AgCu3Ni2Sn2 (Amm2)

The starting structure is that of Ni3Sn (P6_3/mmc), with 1/2 of the Ni replaced by Cu and 1/6 of the Ni replaced by Ag in one ordered arrangement.

How was it computed?
We optimised the atoms and lattice with plane-wave PBE in VASP, keeping the symmetry. For comparison we relaxed it with the machine-learned potential MACE-MPA-0.

Computing times, on virtual CPUs of a shared server
Method | k-points | One run
PBE (VASP) | 9×8×8 | 2.9 min on 2 CPUs
MACE-MPA-0 | n/a | under 1 s on 1 CPU
One run is the wall time to compute the 8-atom cell from scratch, at fixed geometry with those k-points, plus any analysis of its bands, orbitals and charges, which differs between methods.

The density of states is a broadened average over interpolated bands, and can be 20% or more from the value at the Fermi level itself. The properties listed below are for a state with no moment on Ni.

Where are the atoms?
data_AgCu3Ni2Sn2
_symmetry_space_group_name_H-M 'Amm2'
_symmetry_Int_Tables_number 38
_cell_length_a 4.389
_cell_length_b 5.699
_cell_length_c 9.478
_cell_angle_alpha 90
_cell_angle_beta 90
_cell_angle_gamma 90
loop_
_atom_site_label
_atom_site_fract_x
_atom_site_fract_y
_atom_site_fract_z
Ni1 0 0.2538 0.0879
Cu1 0.5 0.2572 0.4197
Cu2 0.5 0 0.1482
Ag1 0 0 0.85
Sn1 0.5 0 0.6554
Sn2 0 0 0.3313

What is known of its stability?
At 0 K, MACE-MPA-0 finds no imaginary vibration in a supercell of 64 atoms.

What does the calculation predict?
Property | Method and value
Formation energy (eV/atom) | PBE gives −0.007, MACE-MPA-0 gives −0.015
Volume per atom (Å³) | PBE gives 14.81, MACE-MPA-0 gives 14.73
Bulk modulus (GPa) | MACE-MPA-0 gives 110
Density of states at E_F (states/eV per atom) | PBE gives 0.46

It has no band gap in PBE. Local-orbital LDA in the program CP2K disagrees on the volume per atom, giving 13.69 Å³. SCAN in the program VASP has no result, as its relaxation didn't settle in 14 steps.